Relaxed structures: GaAlNP

One point defect at a time was put into GaAlNP: P-on-Al antisite; Ga-on-P antisite. The perfect cell has 28 atoms. Its lattice was held, and the atoms relaxed.

A neutral P-on-Al antisite in GaAlNP (R3m), 28-atom cell, relaxed in PBE (Quantum ESPRESSO) (doubtful: the result may have an error that comes from the set-up or the analysis):
{"group": "R3", "cell": {"a": 9.386, "c": 17.546}, "sites": [["Al", "9b", 0.0526, 0.817, 0.8646], ["Al", "9b", 0.1408, 0.4295, 0.1981], ["Ga", "3a", 0, 0, 0.7248], ["Ga", "9b", 0.0459, 0.8098, 0.3929], ["Ga", "9b", 0.1343, 0.4175, 0.7278], ["N", "3a", 0, 0, 0.1038], ["N", "9b", 0.0465, 0.8126, 0.7573], ["N", "9b", 0.1425, 0.4319, 0.0906], ["P", "3a", 0, 0, 0.2015], ["P", "3a", 0, 0, 0.5905], ["P", "9b", 0.044, 0.8164, 0.2527], ["P", "9b", 0.1472, 0.4263, 0.5925]]}

A neutral Ga-on-P antisite in GaAlNP (R3m), 28-atom cell, spin-polarized, relaxed in PBE (Quantum ESPRESSO):
{"group": "R3", "cell": {"a": 9.386, "c": 17.546}, "sites": [["Al", "3a", 0, 0, 0.0562], ["Al", "9b", 0.0564, 0.8107, 0.7257], ["Al", "9b", 0.142, 0.4298, 0.0489], ["Ga", "3a", 0, 0, 0.4601], ["Ga", "3a", 0, 0, 0.5928], ["Ga", "9b", 0.0481, 0.8069, 0.2491], ["Ga", "9b", 0.1459, 0.4282, 0.5821], ["N", "3a", 0, 0, 0.9483], ["N", "9b", 0.0506, 0.8044, 0.6193], ["N", "9b", 0.1404, 0.4257, 0.9434], ["P", "9b", 0.0577, 0.8136, 0.1149], ["P", "9b", 0.1461, 0.4215, 0.4475]]}
